Tetragonal TaNb5Co10C4 from first principles

The starting structure is that of Nb5CrRu10B4 (P4/m), with Ru replaced by Co, Cr replaced by Ta, and B replaced by C.

Method
VASP relaxed the atoms and the lattice in PBE, with PBE PAW potentials (C, Co, Nb_pv, Ta_pv), a 520 eV cutoff, Gaussian smearing of 0.1 eV and 3×3×10 k-points along the computed cell's own vectors. The spins are collinear and spin–orbit coupling is left out, so no moment has an orbital part. An atom's moment is the part within a sphere round it, so the atoms' moments needn't add up to the cell's. In a test, such moments on V to Ni lay typically 0.2 to 0.4 μB from measured ordered moments. In a test, a search of spin orders like the one below ended with antiparallel spins for three in four known antiferromagnets, and with parallel ones for seven in eight ferromagnets.

Computing times, on virtual CPUs of a shared server
Method | k-points | Work | Runs | Total CPU time
PBE (VASP) | 3×3×10 | 1 cell of 20 atoms, relaxed | 4 | 2.1 h
A total includes any relaxation, mostly from another method's geometry, and further runs for band edges, spin states, other properties or references, whose cells and meshes can differ.

A machine-learned potential finds that the relaxed structure, once disturbed, distorts and gains about 66 meV per atom or more. The PBE formation energy is against the pure elements, each relaxed by the same method, and has no fitted corrections. In a test on known compounds, such values lay typically 0.05 eV per atom from measured enthalpies, and over 0.18 in one case of ten. It doesn't show whether the crystal is stable against other compounds.

Structure
The crystal is tetragonal (P4/m). Its 20-atom cell in JSON:
{"lattice_angstrom": [[9.1548, 0.0, 0.0], [0.0, 9.1548, 0.0], [0.0, 0.0, 2.7599]], "species": ["C", "C", "C", "C", "Co", "Co", "Co", "Co", "Co", "Co", "Co", "Co", "Co", "Co", "Nb", "Nb", "Nb", "Nb", "Nb", "Ta"], "fractional": [[0.8843, 0.6161, 0.0], [0.1157, 0.3839, 0.0], [0.6161, 0.1157, 0.0], [0.3839, 0.8843, 0.0], [0.7407, 0.5654, 0.5], [0.2593, 0.4346, 0.5], [0.7571, 0.0669, 0.5], [0.2429, 0.9331, 0.5], [0.5654, 0.2593, 0.5], [0.4346, 0.7407, 0.5], [0.0669, 0.2429, 0.5], [0.9331, 0.7571, 0.5], [0.0, 0.5, 0.5], [0.5, 0.0, 0.5], [0.6837, 0.8168, 0.0], [0.3163, 0.1832, 0.0], [0.8168, 0.3163, 0.0], [0.1832, 0.6837, 0.0], [0.0, 0.0, 0.0], [0.5, 0.5, 0.0]]}

Spin moments in μB, in the same order of atoms:
PBE: 0.00 0.00 0.00 0.00 0.74 0.74 0.68 0.68 0.74 0.74 0.68 0.68 0.39 0.39 0.20 0.20 0.20 0.20 −0.03 −0.03

Results
Property | Method and value
Net spin moment of the 20-atom cell | PBE gives 7.24 μB
Formation energy | PBE gives −0.039 eV/atom
Volume | PBE gives 11.57 Å³ per atom

In PBE the state given has parallel spins, and no gap or one of under 0.1 eV. Its spins started with sizes of 2.5 μB on Co. The crystal was first relaxed from a start with parallel spins, and two other patterns of signs were then tried at that geometry. The first state is the one given. The nearest other had antiparallel spins that cancel, and lay 6 meV per atom of Co above it. So small a difference leaves the true order open. The relaxation kept the symmetry of the atoms and their starting spins. Any distortions of under 0.02 Å were then averaged out.